Computed properties of SrCaPt4Sb4 (P4mm)

SrCaPt4Sb4 was built from SrPt2Sb2 (P4/nmm) by making a 1 + 1 superlattice of Sr and Ca (001) planes.

How was it computed?
We optimised the atoms and lattice with plane-wave r2SCAN in VASP, keeping the symmetry. For comparison we relaxed it with PBEsol (VASP).

Computing times, on virtual CPUs of a shared Intel Xeon server
Method | k-points | One run
r2SCAN (VASP) | 7×7×3 | not given
r2SCAN (GPAW) | 7×7×3 | 11 min on 6 CPUs
PBEsol (VASP) | 7×7×3 | not given
r2SCAN+rVV10 (VASP) | 7×7×3 | not given
MS-PBEl (VASP) | 7×7×3 | not given
One run is the wall time to compute the 10-atom cell from scratch, at fixed geometry with those k-points, plus any analysis of its bands, orbitals and charges, which differs between methods.

A machine-learned potential finds that this structure, once disturbed, distorts and gains at least 19 meV per atom. The density of states is a broadened average over interpolated bands, and can be 20% or more from the value at the Fermi level itself. The k-mesh alone can make changes of about 3% in the density of states, so its trend here is hardly resolved.

What does the calculation predict?
Property | Method and value
Formation energy (eV/atom) | r2SCAN gives −0.816, PBEsol gives −0.736
Volume per atom (Å³) | r2SCAN gives 23.08, PBEsol gives 22.65
Density of states within 0.4 eV of E_F (states/eV per atom) | r2SCAN gives 0.45, PBEsol gives 0.47

It has no band gap in r2SCAN, and the states at the Fermi level are mainly Pt d and Sb p.

What is known of its stability?
At 0 K, the machine-learned potential PET-MAD-S 1.6 finds it unstable, with imaginary vibration at the zone centre (down to 58i cm⁻¹).

Where are the atoms?
The crystal is tetragonal (P4mm). Its primitive cell in JSON:
{"lattice_angstrom": [[4.6809, 0.0, 0.0], [0.0, 4.6809, 0.0], [0.0, 0.0, 10.5319]], "species": ["Ca", "Sr", "Sb", "Sb", "Sb", "Sb", "Pt", "Pt", "Pt", "Pt"], "fractional": [[0.5, 0.0, 0.2313], [0.0, 0.5, 0.76], [0.0, 0.0, 0.4979], [0.5, 0.5, 0.4979], [0.5, 0.0, 0.8753], [0.0, 0.5, 0.1287], [0.0, 0.0, 0.0041], [0.5, 0.5, 0.0041], [0.5, 0.0, 0.6257], [0.0, 0.5, 0.3749]]}